Relaxed structures: CdZnS2

Biaxial strain was applied to CdZnS2 in the (001) plane. Positive strain is tensile. Indices refer to the conventional cell of the ordered crystal (P-4m2). The atoms and the rest of the lattice relaxed, so that the only stress is the imposed one.

CdZnS2 (P-4m2), relaxed in RPBE (GPAW):
{"group": "P-4m2", "cell": {"a": 4.048, "c": 5.806}, "sites": [["Cd", "1c", 0.5, 0.5, 0.5], ["S", "2g", 0, 0.5, 0.7742], ["Zn", "1a", 0, 0, 0]]}

CdZnS2 (P-4m2), relaxed in SCAN (GPAW):
{"group": "P-4m2", "cell": {"a": 3.94, "c": 5.679}, "sites": [["Cd", "1c", 0.5, 0.5, 0.5], ["S", "2g", 0, 0.5, 0.776], ["Zn", "1a", 0, 0, 0]]}

CdZnS2 (P-4m2), relaxed in PBE+D3(BJ) (SIESTA):
{"group": "P-4m2", "cell": {"a": 3.971, "c": 5.718}, "sites": [["Cd", "1c", 0.5, 0.5, 0.5], ["S", "2g", 0, 0.5, 0.774], ["Zn", "1a", 0, 0, 0]]}

CdZnS2 (P-4m2), -2.4% biaxial strain in the (001) plane, relaxed in PBEsol (Quantum ESPRESSO):
{"group": "P-4m2", "cell": {"a": 3.833, "c": 5.83}, "sites": [["Cd", "1c", 0.5, 0.5, 0.5], ["S", "2g", 0, 0.5, 0.7753], ["Zn", "1a", 0, 0, 0]]}

CdZnS2 (P-4m2), -2.4% biaxial strain in the (001) plane, relaxed in RPBE (GPAW):
{"group": "P-4m2", "cell": {"a": 3.951, "c": 5.969}, "sites": [["Cd", "1c", 0.5, 0.5, 0.5], ["S", "2g", 0, 0.5, 0.7739], ["Zn", "1a", 0, 0, 0]]}

CdZnS2 (P-4m2), -2.4% biaxial strain in the (001) plane, relaxed in SCAN (GPAW):
{"group": "P-4m2", "cell": {"a": 3.845, "c": 5.854}, "sites": [["Cd", "1c", 0.5, 0.5, 0.5], ["S", "2g", 0, 0.5, 0.7756], ["Zn", "1a", 0, 0, 0]]}

CdZnS2 (P-4m2), -2.4% biaxial strain in the (001) plane, relaxed in PBE+D3(BJ) (SIESTA):
{"group": "P-4m2", "cell": {"a": 3.876, "c": 5.898}, "sites": [["Cd", "1c", 0.5, 0.5, 0.5], ["S", "2g", 0, 0.5, 0.7736], ["Zn", "1a", 0, 0, 0]]}

CdZnS2 (P-4m2), -1.2% biaxial strain in the (001) plane, relaxed in PBEsol (Quantum ESPRESSO):
{"group": "P-4m2", "cell": {"a": 3.881, "c": 5.741}, "sites": [["Cd", "1c", 0.5, 0.5, 0.5], ["S", "2g", 0, 0.5, 0.7756], ["Zn", "1a", 0, 0, 0]]}

CdZnS2 (P-4m2), -1.2% biaxial strain in the (001) plane, relaxed in RPBE (GPAW):
{"group": "P-4m2", "cell": {"a": 4.0, "c": 5.888}, "sites": [["Cd", "1c", 0.5, 0.5, 0.5], ["S", "2g", 0, 0.5, 0.774], ["Zn", "1a", 0, 0, 0]]}

CdZnS2 (P-4m2), -1.2% biaxial strain in the (001) plane, relaxed in SCAN (GPAW):
{"group": "P-4m2", "cell": {"a": 3.892, "c": 5.766}, "sites": [["Cd", "1c", 0.5, 0.5, 0.5], ["S", "2g", 0, 0.5, 0.7759], ["Zn", "1a", 0, 0, 0]]}

CdZnS2 (P-4m2), -1.2% biaxial strain in the (001) plane, relaxed in PBE+D3(BJ) (SIESTA):
{"group": "P-4m2", "cell": {"a": 3.924, "c": 5.81}, "sites": [["Cd", "1c", 0.5, 0.5, 0.5], ["S", "2g", 0, 0.5, 0.7738], ["Zn", "1a", 0, 0, 0]]}

CdZnS2 (P-4m2), +1.2% biaxial strain in the (001) plane, relaxed in PBEsol (Quantum ESPRESSO):
{"group": "P-4m2", "cell": {"a": 3.975, "c": 5.563}, "sites": [["Cd", "1c", 0.5, 0.5, 0.5], ["S", "2g", 0, 0.5, 0.7761], ["Zn", "1a", 0, 0, 0]]}

CdZnS2 (P-4m2), +1.2% biaxial strain in the (001) plane, relaxed in RPBE (GPAW):
{"group": "P-4m2", "cell": {"a": 4.097, "c": 5.722}, "sites": [["Cd", "1c", 0.5, 0.5, 0.5], ["S", "2g", 0, 0.5, 0.7744], ["Zn", "1a", 0, 0, 0]]}

CdZnS2 (P-4m2), +1.2% biaxial strain in the (001) plane, relaxed in SCAN (GPAW):
{"group": "P-4m2", "cell": {"a": 3.987, "c": 5.59}, "sites": [["Cd", "1c", 0.5, 0.5, 0.5], ["S", "2g", 0, 0.5, 0.7763], ["Zn", "1a", 0, 0, 0]]}

CdZnS2 (P-4m2), +1.2% biaxial strain in the (001) plane, relaxed in PBE+D3(BJ) (SIESTA):
{"group": "P-4m2", "cell": {"a": 4.019, "c": 5.623}, "sites": [["Cd", "1c", 0.5, 0.5, 0.5], ["S", "2g", 0, 0.5, 0.7743], ["Zn", "1a", 0, 0, 0]]}

CdZnS2 (P-4m2), +2.4% biaxial strain in the (001) plane, relaxed in PBEsol (Quantum ESPRESSO):
{"group": "P-4m2", "cell": {"a": 4.022, "c": 5.47}, "sites": [["Cd", "1c", 0.5, 0.5, 0.5], ["S", "2g", 0, 0.5, 0.7764], ["Zn", "1a", 0, 0, 0]]}

CdZnS2 (P-4m2), +2.4% biaxial strain in the (001) plane, relaxed in RPBE (GPAW):
{"group": "P-4m2", "cell": {"a": 4.145, "c": 5.636}, "sites": [["Cd", "1c", 0.5, 0.5, 0.5], ["S", "2g", 0, 0.5, 0.7746], ["Zn", "1a", 0, 0, 0]]}

CdZnS2 (P-4m2), +2.4% biaxial strain in the (001) plane, relaxed in SCAN (GPAW):
{"group": "P-4m2", "cell": {"a": 4.034, "c": 5.499}, "sites": [["Cd", "1c", 0.5, 0.5, 0.5], ["S", "2g", 0, 0.5, 0.7767], ["Zn", "1a", 0, 0, 0]]}

CdZnS2 (P-4m2), +2.4% biaxial strain in the (001) plane, relaxed in PBE+D3(BJ) (SIESTA):
{"group": "P-4m2", "cell": {"a": 4.067, "c": 5.526}, "sites": [["Cd", "1c", 0.5, 0.5, 0.5], ["S", "2g", 0, 0.5, 0.7746], ["Zn", "1a", 0, 0, 0]]}

CdZnS2 (P-4m2), +2.4% biaxial strain in the (001) plane, other dimensions held, relaxed in PBEsol (Quantum ESPRESSO):
{"group": "P-4m2", "cell": {"a": 4.022, "c": 5.654}, "sites": [["Cd", "1c", 0.5, 0.5, 0.5], ["S", "2g", 0, 0.5, 0.7755], ["Zn", "1a", 0, 0, 0]]}

CdZnS2 (P-4m2), +2.4% biaxial strain in the (001) plane, other dimensions held, relaxed in RPBE (GPAW):
{"group": "P-4m2", "cell": {"a": 4.145, "c": 5.806}, "sites": [["Cd", "1c", 0.5, 0.5, 0.5], ["S", "2g", 0, 0.5, 0.7739], ["Zn", "1a", 0, 0, 0]]}

CdZnS2 (P-4m2), +2.4% biaxial strain in the (001) plane, other dimensions held, relaxed in SCAN (GPAW):
{"group": "P-4m2", "cell": {"a": 4.034, "c": 5.679}, "sites": [["Cd", "1c", 0.5, 0.5, 0.5], ["S", "2g", 0, 0.5, 0.7759], ["Zn", "1a", 0, 0, 0]]}

CdZnS2 (P-4m2), +2.4% biaxial strain in the (001) plane, other dimensions held, relaxed in PBE+D3(BJ) (SIESTA):
{"group": "P-4m2", "cell": {"a": 4.067, "c": 5.718}, "sites": [["Cd", "1c", 0.5, 0.5, 0.5], ["S", "2g", 0, 0.5, 0.7737], ["Zn", "1a", 0, 0, 0]]}
